Relaxed structures: Ag2SnTe3

Films of Ag2SnTe3 with (100) faces were cut to different thicknesses. Each has the bulk's composition, and bare surfaces. Indices refer to the conventional cell of the ordered crystal (Imm2). On the cubic axes of the simpler crystal in which Ag and Sn aren't told apart, (100) is of the type {110}. The in-plane lattice was held at the bulk's, and all atoms relaxed.

The (100) surface of Ag2SnTe3 (Imm2), 4.6 Å film, relaxed in PBEsol (GPAW):
12
Lattice="13.4216 0 0 0 6.3174 0 0 0 15.2822" pbc="T T F"
Te 2.323 2.88 6.152
Te 11.098 2.88 6.152
Te 6.711 2.957 6.48
Sn 0 1.856 7.08
Ag 4.433 1.748 7.375
Ag 8.989 1.748 7.375
Ag 2.278 4.906 7.907
Ag 11.144 4.906 7.907
Sn 6.711 5.015 8.203
Te 0 6.115 8.802
Te 4.388 6.039 9.13
Te 9.034 6.039 9.13

The (100) surface of Ag2SnTe3 (Imm2), 6.8 Å film, relaxed in PBEsol (GPAW):
18
Lattice="13.4216 0 0 0 6.3174 0 0 0 17.5643" pbc="T T F"
Te 2.314 3.153 6.218
Te 11.108 3.153 6.218
Te 6.711 3.111 6.44
Ag 4.453 1.842 7.229
Ag 8.969 1.842 7.229
Sn 0 2.141 7.195
Ag 2.247 4.032 8.782
Ag 11.174 4.032 8.782
Sn 6.711 4.551 8.782
Te 4.301 5.974 8.782
Te 9.12 5.974 8.782
Te 0 6.113 8.782
Ag 4.453 1.842 10.336
Ag 8.969 1.842 10.336
Sn 0 2.141 10.369
Te 6.711 3.111 11.124
Te 2.314 3.153 11.346
Te 11.108 3.153 11.346

The (100) surface of Ag2SnTe3 (Imm2), 9.1 Å film, relaxed in PBEsol (GPAW):
24
Lattice="13.4216 0 0 0 6.3174 0 0 0 19.8465" pbc="T T F"
Te 2.248 3.162 6.21
Te 11.173 3.162 6.21
Te 6.711 3.042 6.301
Ag 4.415 1.896 7.186
Ag 9.006 1.896 7.186
Sn 0 2.36 7.517
Sn 6.711 4.617 8.513
Ag 2.14 4.297 8.695
Ag 11.282 4.297 8.695
Te 4.347 6.072 8.807
Te 9.074 6.072 8.807
Te 0 6.217 8.932
Te 6.711 3.059 10.914
Te 2.364 2.913 11.039
Te 11.058 2.913 11.039
Ag 4.571 1.138 11.152
Ag 8.851 1.138 11.152
Sn 0 1.458 11.333
Sn 6.711 5.519 12.33
Ag 2.296 5.055 12.66
Ag 11.126 5.055 12.66
Te 0 6.201 13.546
Te 4.462 0.003 13.636
Te 8.959 0.003 13.636
